Relaxed structures: Co5Cu2

The amount of Ag in Co5Cu2 was varied, by putting it in place of one Cu atom in cells of 28 and 14 atoms. In each cell the atoms and the lattice relaxed.

Co5Cu2 (R-3m), spin-polarized, relaxed in PBEsol:
{"group": "R-3m", "cell": {"a": 2.462, "c": 42.686}, "sites": [["Co", "3b", 0, 0, 0.5], ["Co", "6c", 0, 0, 0.2128], ["Co", "6c", 0, 0, 0.3558], ["Cu", "6c", 0, 0, 0.0716]]}

Ag substituting for Cu in Co5Cu2 (R-3m), 12.5% Ag, spin-polarized, relaxed in PBEsol:
{"group": "R3m", "cell": {"a": 4.954, "c": 42.975}, "sites": [["Ag", "3a", 0, 0, 0.9284], ["Co", "3a", 0, 0, 0.2124], ["Co", "3a", 0, 0, 0.3569], ["Co", "3a", 0, 0, 0.4989], ["Co", "3a", 0, 0, 0.6446], ["Co", "3a", 0, 0, 0.7871], ["Co", "9b", 0.0007, 0.5004, 0.7869], ["Co", "9b", 0.001, 0.5005, 0.3565], ["Co", "9b", 0.005, 0.5025, 0.2112], ["Co", "9b", 0.1673, 0.3347, 0.8327], ["Co", "9b", 0.169, 0.3381, 0.979], ["Cu", "3a", 0, 0, 0.0717], ["Cu", "9b", 0.1667, 0.3334, 0.2617], ["Cu", "9b", 0.1668, 0.3336, 0.4053]]}

Ag substituting for Cu in Co5Cu2 (R-3m), 12.5% Ag, spin-polarized, relaxed in r2SCAN:
{"group": "R3m", "cell": {"a": 4.985, "c": 43.605}, "sites": [["Ag", "3a", 0, 0, 0.0714], ["Co", "3a", 0, 0, 0.2133], ["Co", "3a", 0, 0, 0.3554], ["Co", "3a", 0, 0, 0.501], ["Co", "3a", 0, 0, 0.6431], ["Co", "3a", 0, 0, 0.7873], ["Co", "9b", 0.001, 0.5005, 0.5006], ["Co", "9b", 0.0043, 0.5021, 0.3543], ["Co", "9b", 0.1668, 0.3336, 0.5468], ["Co", "9b", 0.167, 0.3341, 0.9767], ["Co", "9b", 0.1689, 0.3379, 0.1218], ["Cu", "3a", 0, 0, 0.9284], ["Cu", "9b", 0.0001, 0.5, 0.0715], ["Cu", "9b", 0.0003, 0.5002, 0.9282]]}

Ag substituting for Cu in Co5Cu2 (R-3m), 25% Ag, spin-polarized, relaxed in PBEsol:
14
Lattice="2.499 0 0 -1.2495 -2.1642 0 0 -1.4428 -28.7382" pbc="T T T"
Co 1.25 -2.164 -27.844
Cu 0 -1.443 -25.765
Co 0 -2.886 -23.699
Co 1.25 -2.164 -21.745
Co 0 -1.443 -19.805
Ag 0 -2.886 -17.458
Co 1.25 -2.164 -15.101
Co 0 -1.443 -13.206
Cu 1.25 -0.721 -11.125
Co 1.25 -2.164 -9.058
Co 0 -1.443 -7.107
Co 1.25 -0.721 -5.157
Cu 1.25 -2.164 -3.089
Co 0 -1.443 -1.01

Ag substituting for Cu in Co5Cu2 (R-3m), 25% Ag, spin-polarized, relaxed in r2SCAN:
14
Lattice="2.5205 0 0 -1.2602 -2.1828 0 0 -1.4552 -29.1304" pbc="T T T"
Co 1.26 -2.183 -28.226
Cu 0 -1.455 -26.132
Co 0 -2.91 -24.047
Co 1.26 -2.183 -22.048
Co 0 -1.455 -20.078
Ag 0 -2.91 -17.689
Co 1.26 -2.183 -15.293
Co 0 -1.455 -13.372
Cu 1.26 -0.728 -11.275
Co 1.26 -2.183 -9.189
Co 0 -1.455 -7.199
Co 1.26 -0.728 -5.209
Cu 1.26 -2.183 -3.124
Co 0 -1.455 -1.031
